Relaxed structures: Ti2CoNiSi2

In Ti2CoNiSi2, every Ni atom was replaced by V, Ru or Pt. Each began in the structure of Ti2CoNiSi2, and the atoms and the lattice relaxed within its symmetry.

Ti2CoNiSi2 (R3m), relaxed in HISS:
{"group": "R3m", "cell": {"a": 3.824, "c": 20.131}, "sites": [["Co", "3a", 0, 0, 0.4952], ["Ni", "3a", 0, 0, 0.0054], ["Si", "3a", 0, 0, 0.1209], ["Si", "3a", 0, 0, 0.3822], ["Ti", "3a", 0, 0, 0.6301], ["Ti", "3a", 0, 0, 0.8662]]}

Ti2CoVSi2 (R3m), spin-polarized, relaxed in PBEsol:
{"group": "R3m", "cell": {"a": 4.028, "c": 17.909}, "sites": [["Co", "3a", 0, 0, 0.514], ["Si", "3a", 0, 0, 0.6465], ["Si", "3a", 0, 0, 0.8007], ["Ti", "3a", 0, 0, 0.2153], ["Ti", "3a", 0, 0, 0.3783], ["V", "3a", 0, 0, 0.9452]]}

Ti2CoRuSi2 (R3m), unstable to distortion according to a learned potential, relaxed in HISS:
{"group": "R3m", "cell": {"a": 4.145, "c": 18.236}, "sites": [["Co", "3a", 0, 0, 0.496], ["Ru", "3a", 0, 0, 0.0083], ["Si", "3a", 0, 0, 0.1454], ["Si", "3a", 0, 0, 0.36], ["Ti", "3a", 0, 0, 0.6262], ["Ti", "3a", 0, 0, 0.8642]]}

Ti2CoPtSi2 (R3m), unstable to distortion according to a learned potential, relaxed in HISS:
{"group": "R3m", "cell": {"a": 3.967, "c": 20.39}, "sites": [["Co", "3a", 0, 0, 0.5034], ["Pt", "3a", 0, 0, 0.9968], ["Si", "3a", 0, 0, 0.6137], ["Si", "3a", 0, 0, 0.8731], ["Ti", "3a", 0, 0, 0.1366], ["Ti", "3a", 0, 0, 0.3763]]}

Ti2CoPtSi2 (R3m), held on the lattice of Ti2CoNiSi2, relaxed in HISS:
{"group": "R3m", "cell": {"a": 3.823, "c": 20.132}, "sites": [["Co", "3a", 0, 0, 0.5033], ["Pt", "3a", 0, 0, 0.9964], ["Si", "3a", 0, 0, 0.6126], ["Si", "3a", 0, 0, 0.8739], ["Ti", "3a", 0, 0, 0.1355], ["Ti", "3a", 0, 0, 0.3783]]}
